Relaxed structures: GaP

Biaxial strain was applied to GaP in the (0001) plane. Positive strain is tensile. The atoms and the rest of the lattice relaxed, so that the only stress is the imposed one.

GaP (R-3m), relaxed in LDA (GPAW):
{"group": "R-3m", "cell": {"a": 3.826, "c": 19.008}, "sites": [["Ga", "6c", 0, 0, 0.4361], ["P", "6c", 0, 0, 0.0577]]}

GaP (R-3m), relaxed in r2SCAN (GPAW):
{"group": "R-3m", "cell": {"a": 3.862, "c": 19.179}, "sites": [["Ga", "6c", 0, 0, 0.4359], ["P", "6c", 0, 0, 0.0575]]}

GaP (R-3m), relaxed in PBE (CP2K):
{"group": "R-3m", "cell": {"a": 3.894, "c": 19.304}, "sites": [["Ga", "6c", 0, 0, 0.4354], ["P", "6c", 0, 0, 0.0575]]}

GaP (R-3m), -1.5% biaxial strain in the (0001) plane, relaxed in PBEsol (VASP):
{"group": "R-3m", "cell": {"a": 3.77, "c": 19.162}, "sites": [["Ga", "6c", 0, 0, 0.4362], ["P", "6c", 0, 0, 0.0574]]}

GaP (R-3m), -1.5% biaxial strain in the (0001) plane, relaxed in LDA (GPAW):
{"group": "R-3m", "cell": {"a": 3.769, "c": 19.121}, "sites": [["Ga", "6c", 0, 0, 0.4365], ["P", "6c", 0, 0, 0.0572]]}

GaP (R-3m), -1.5% biaxial strain in the (0001) plane, relaxed in r2SCAN (GPAW):
{"group": "R-3m", "cell": {"a": 3.804, "c": 19.281}, "sites": [["Ga", "6c", 0, 0, 0.4364], ["P", "6c", 0, 0, 0.0571]]}

GaP (R-3m), -1.5% biaxial strain in the (0001) plane, relaxed in PBE (CP2K):
{"group": "R-3m", "cell": {"a": 3.836, "c": 19.399}, "sites": [["Ga", "6c", 0, 0, 0.4359], ["P", "6c", 0, 0, 0.0572]]}

GaP (R-3m), -0.75% biaxial strain in the (0001) plane, relaxed in PBEsol (VASP):
{"group": "R-3m", "cell": {"a": 3.799, "c": 19.112}, "sites": [["Ga", "6c", 0, 0, 0.436], ["P", "6c", 0, 0, 0.0576]]}

GaP (R-3m), -0.75% biaxial strain in the (0001) plane, relaxed in LDA (GPAW):
{"group": "R-3m", "cell": {"a": 3.797, "c": 19.063}, "sites": [["Ga", "6c", 0, 0, 0.4363], ["P", "6c", 0, 0, 0.0575]]}

GaP (R-3m), -0.75% biaxial strain in the (0001) plane, relaxed in r2SCAN (GPAW):
{"group": "R-3m", "cell": {"a": 3.833, "c": 19.229}, "sites": [["Ga", "6c", 0, 0, 0.4361], ["P", "6c", 0, 0, 0.0573]]}

GaP (R-3m), -0.75% biaxial strain in the (0001) plane, relaxed in PBE (CP2K):
{"group": "R-3m", "cell": {"a": 3.865, "c": 19.351}, "sites": [["Ga", "6c", 0, 0, 0.4357], ["P", "6c", 0, 0, 0.0573]]}

GaP (R-3m), +0.75% biaxial strain in the (0001) plane, relaxed in PBEsol (VASP):
{"group": "R-3m", "cell": {"a": 3.856, "c": 19.019}, "sites": [["Ga", "6c", 0, 0, 0.4356], ["P", "6c", 0, 0, 0.058]]}

GaP (R-3m), +0.75% biaxial strain in the (0001) plane, relaxed in LDA (GPAW):
{"group": "R-3m", "cell": {"a": 3.855, "c": 18.955}, "sites": [["Ga", "6c", 0, 0, 0.4359], ["P", "6c", 0, 0, 0.0579]]}

GaP (R-3m), +0.75% biaxial strain in the (0001) plane, relaxed in r2SCAN (GPAW):
{"group": "R-3m", "cell": {"a": 3.891, "c": 19.133}, "sites": [["Ga", "6c", 0, 0, 0.4358], ["P", "6c", 0, 0, 0.0577]]}

GaP (R-3m), +0.75% biaxial strain in the (0001) plane, relaxed in PBE (CP2K):
{"group": "R-3m", "cell": {"a": 3.923, "c": 19.268}, "sites": [["Ga", "6c", 0, 0, 0.4354], ["P", "6c", 0, 0, 0.0577]]}

GaP (R-3m), +1.5% biaxial strain in the (0001) plane, relaxed in PBEsol (VASP):
{"group": "R-3m", "cell": {"a": 3.885, "c": 18.976}, "sites": [["Ga", "6c", 0, 0, 0.4354], ["P", "6c", 0, 0, 0.0582]]}

GaP (R-3m), +1.5% biaxial strain in the (0001) plane, relaxed in LDA (GPAW):
{"group": "R-3m", "cell": {"a": 3.884, "c": 18.905}, "sites": [["Ga", "6c", 0, 0, 0.4357], ["P", "6c", 0, 0, 0.0582]]}

GaP (R-3m), +1.5% biaxial strain in the (0001) plane, relaxed in r2SCAN (GPAW):
{"group": "R-3m", "cell": {"a": 3.92, "c": 19.089}, "sites": [["Ga", "6c", 0, 0, 0.4356], ["P", "6c", 0, 0, 0.0579]]}

GaP (R-3m), +1.5% biaxial strain in the (0001) plane, relaxed in PBE (CP2K):
{"group": "R-3m", "cell": {"a": 3.953, "c": 19.228}, "sites": [["Ga", "6c", 0, 0, 0.4352], ["P", "6c", 0, 0, 0.0579]]}

GaP (R-3m), +1.5% biaxial strain in the (0001) plane, other dimensions held, relaxed in PBEsol (VASP):
{"group": "R-3m", "cell": {"a": 3.885, "c": 19.065}, "sites": [["Ga", "6c", 0, 0, 0.4355], ["P", "6c", 0, 0, 0.058]]}

GaP (R-3m), +1.5% biaxial strain in the (0001) plane, other dimensions held, relaxed in LDA (GPAW):
{"group": "R-3m", "cell": {"a": 3.884, "c": 19.008}, "sites": [["Ga", "6c", 0, 0, 0.4357], ["P", "6c", 0, 0, 0.058]]}

GaP (R-3m), +1.5% biaxial strain in the (0001) plane, other dimensions held, relaxed in r2SCAN (GPAW):
{"group": "R-3m", "cell": {"a": 3.92, "c": 19.181}, "sites": [["Ga", "6c", 0, 0, 0.4356], ["P", "6c", 0, 0, 0.0577]]}

GaP (R-3m), +1.5% biaxial strain in the (0001) plane, other dimensions held, relaxed in PBE (CP2K):
{"group": "R-3m", "cell": {"a": 3.953, "c": 19.306}, "sites": [["Ga", "6c", 0, 0, 0.4353], ["P", "6c", 0, 0, 0.0578]]}
